Relaxed structures: Ni3Al

In Ni3Al, every Ni atom was replaced by Fe, Cu or Pd. Each began in the structure of Ni3Al, and the atoms and the lattice relaxed within its symmetry.

Cu3Al (Pm-3m), held on the lattice of Ni3Al, relaxed in PBEsol (VASP):
{"group": "Pm-3m", "cell": {"a": 3.52}, "sites": [["Al", "1a", 0, 0, 0], ["Cu", "3c", 0, 0.5, 0.5]]}

Cu3Al (Pm-3m), held on the lattice of Ni3Al, relaxed in LDA (GPAW):
{"group": "Pm-3m", "cell": {"a": 3.482}, "sites": [["Al", "1a", 0, 0, 0], ["Cu", "3c", 0, 0.5, 0.5]]}

Cu3Al (Pm-3m), held on the lattice of Ni3Al, relaxed in r2SCAN (VASP):
{"group": "Pm-3m", "cell": {"a": 3.526}, "sites": [["Al", "1a", 0, 0, 0], ["Cu", "3c", 0, 0.5, 0.5]]}
